Relaxed structures: Sc2In3AlN6

In Sc2In3AlN6, one In atom in 6 (site 1 of 2) was replaced by Ge or Pb. All runs used one cell of 24 atoms, in which the atoms and the lattice relaxed.

Sc2In3AlN6 (P2/m), relaxed in BEEF-vdW (VASP):
{"group": "P2/m", "cell": {"a": 5.598, "b": 3.225, "c": 7.895, "beta": 90.18}, "sites": [["Al", "1a", 0, 0, 0], ["In", "1e", 0.5, 0.5, 0], ["In", "2m", 0.3299, 0, 0.3304], ["N", "1c", 0, 0, 0.5], ["N", "1h", 0.5, 0.5, 0.5], ["N", "2m", 0.3064, 0, 0.8369], ["N", "2n", 0.1484, 0.5, 0.1502], ["Sc", "2n", 0.1637, 0.5, 0.6713]]}

Ge substituting for In (site 1 of 2) in Sc2In3AlN6 (P2/m), 1 in 6, relaxed in r2SCAN (VASP):
24
Lattice="-0.01 -6.4222 -0.0171 5.5335 -3.2025 -0.0121 -0.0002 3.2319 7.8245" pbc="T T T"
In 2.773 -4.842 0.025
In 2.739 -1.592 0.03
Al 0.04 -6.362 0.056
N 0.795 -4.719 1.104
N 3.954 -6.388 1.166
N 3.821 -3.185 1.246
N 0.928 -1.349 1.335
Sc 4.622 -7.976 2.501
Sc 4.587 -4.83 2.524
In 1.803 -3.279 2.551
Ge 1.694 -0.16 2.734
N 2.704 -1.527 3.82
N 0.084 0.02 3.85
N 5.521 -6.406 3.88
N 2.786 -4.777 3.907
In 3.688 -3.193 5.209
Sc 0.894 -1.625 5.244
In 3.695 0.013 5.234
Sc 0.904 1.619 5.269
N 4.684 -4.843 6.595
N 1.68 -3.196 6.555
N 4.674 -1.641 6.574
N 1.69 0.015 6.561
Al 5.465 -3.338 7.692

Ge substituting for In (site 1 of 2) in Sc2In3AlN6 (P2/m), 1 in 6, relaxed in PBEsol (VASP):
24
Lattice="-0.0021 -6.3759 -0.0049 5.5211 -3.1862 -0.0202 -0.0242 3.1939 7.7756" pbc="T T T"
Al 0.017 -6.363 0.045
In 2.761 -4.811 0.027
In 2.741 -1.583 0.024
N 0.804 -4.73 1.135
N 3.927 -6.356 1.191
N 3.812 -3.175 1.245
N 0.91 -1.382 1.307
Sc 4.606 -7.936 2.501
Sc 4.579 -4.799 2.517
In 1.79 -3.233 2.538
Ge 1.701 -0.104 2.694
N 2.739 -4.806 3.837
N 2.693 -1.525 3.796
N 0.074 0.014 3.826
N 5.502 -6.371 3.866
In 3.668 -3.189 5.171
Sc 0.885 -1.615 5.211
In 3.673 -0.004 5.198
Sc 0.887 1.601 5.225
N 1.681 -3.185 6.496
N 1.665 0.003 6.523
N 4.662 -4.812 6.553
N 4.672 -1.613 6.565
Al 5.448 -3.298 7.67

Ge substituting for In (site 1 of 2) in Sc2In3AlN6 (P2/m), 1 in 6, relaxed in BEEF-vdW (VASP):
24
Lattice="-0.0084 -6.4798 -0.0168 5.59 -3.2326 -0.0128 -0.0021 3.2603 7.8908" pbc="T T T"
In 2.804 -4.886 0.024
In 2.764 -1.61 0.03
Al 0.046 -6.412 0.063
N 0.798 -4.755 1.11
N 4.009 -6.441 1.187
N 3.88 -3.21 1.261
N 0.932 -1.346 1.342
Sc 4.671 -8.046 2.526
Sc 4.639 -4.873 2.546
In 1.821 -3.307 2.572
Ge 1.713 -0.153 2.762
N 2.73 -1.542 3.847
N 5.578 -6.462 3.913
N 2.814 -4.833 3.927
N 0.084 0.024 3.884
In 3.721 -3.23 5.252
Sc 0.9 -1.644 5.284
In 3.732 0.007 5.282
Sc 0.904 1.628 5.317
N 1.68 -3.227 6.602
N 4.729 -1.668 6.633
N 1.692 0.013 6.609
N 4.742 -4.898 6.657
Al 5.516 -3.374 7.756

Pb substituting for In (site 1 of 2) in Sc2In3AlN6 (P2/m), 1 in 6, relaxed in r2SCAN (VASP):
24
Lattice="0 -6.4475 0 5.5972 -3.2238 -0.0089 -0.0126 3.2238 7.8908" pbc="T T T"
Al 0.011 -3.224 0.012
N 0.801 -4.767 1.138
N 0.801 -1.681 1.138
N 3.936 -6.448 1.219
N 3.863 -3.224 1.276
Sc 4.684 -8.057 2.576
Sc 4.684 -4.838 2.576
In 1.844 -3.224 2.617
Pb 1.849 0 2.611
N -0.002 -3.224 3.935
N 2.825 -4.785 3.988
N 5.56 -3.224 3.963
N 2.825 -1.663 3.988
In 3.75 -6.448 5.274
In 3.748 -3.224 5.316
Sc 0.901 -1.617 5.322
Sc 0.901 1.617 5.322
N 1.694 -3.224 6.64
N 1.729 0 6.585
N 4.736 -4.862 6.681
N 4.736 -1.585 6.681
In 2.783 -1.604 7.883
Al 5.563 0 7.851
In 2.783 1.604 7.883

Pb substituting for In (site 1 of 2) in Sc2In3AlN6 (P2/m), 1 in 6, relaxed in PBEsol (VASP):
24
Lattice="0 -6.4212 0 5.5752 -3.2106 -0.0158 -0.0223 3.2106 7.8587" pbc="T T T"
Al 0.006 -3.211 0.001
N 0.794 -4.751 1.135
N 0.794 -1.67 1.135
N 3.92 -6.421 1.222
N 3.854 -3.211 1.272
Sc 4.659 -8.025 2.568
Pb 1.84 -6.421 2.592
Sc 4.659 -4.818 2.568
In 1.831 -3.211 2.6
N -0.008 -3.211 3.922
N 5.536 -3.211 3.937
N 2.808 -4.765 3.966
N 2.808 -1.656 3.966
In 3.73 -6.421 5.249
In 3.727 -3.211 5.29
Sc 0.894 -1.611 5.293
Sc 0.894 1.611 5.293
N 1.71 0 6.548
N 4.714 -4.838 6.649
N 1.674 -3.211 6.603
N 4.714 -1.583 6.649
In 2.762 -1.597 7.847
Al 5.534 0 7.821
In 2.762 1.597 7.847

Pb substituting for In (site 1 of 2) in Sc2In3AlN6 (P2/m), 1 in 6, relaxed in BEEF-vdW (VASP):
24
Lattice="0 -6.5033 0 5.6555 -3.2516 -0.0107 -0.0152 3.2516 7.9552" pbc="T T T"
Al 0.012 -3.252 0.018
N 0.799 -4.804 1.144
N 0.799 -1.699 1.144
N 3.991 -6.503 1.237
N 3.93 -3.252 1.286
Sc 4.736 -8.127 2.599
Pb 1.871 -6.503 2.627
Sc 4.736 -4.879 2.599
In 1.861 -3.252 2.639
N 2.854 -4.824 4.021
N -0.005 -3.252 3.968
N 5.619 -3.252 3.99
N 2.854 -1.679 4.021
In 3.788 -6.503 5.315
In 3.788 -3.252 5.357
Sc 0.905 -1.631 5.365
Sc 0.905 1.631 5.365
N 1.725 0 6.631
N 4.791 -4.904 6.736
N 1.684 -3.252 6.69
N 4.791 -1.599 6.736
In 2.809 -1.617 7.944
Al 5.615 0 7.913
In 2.809 1.617 7.944
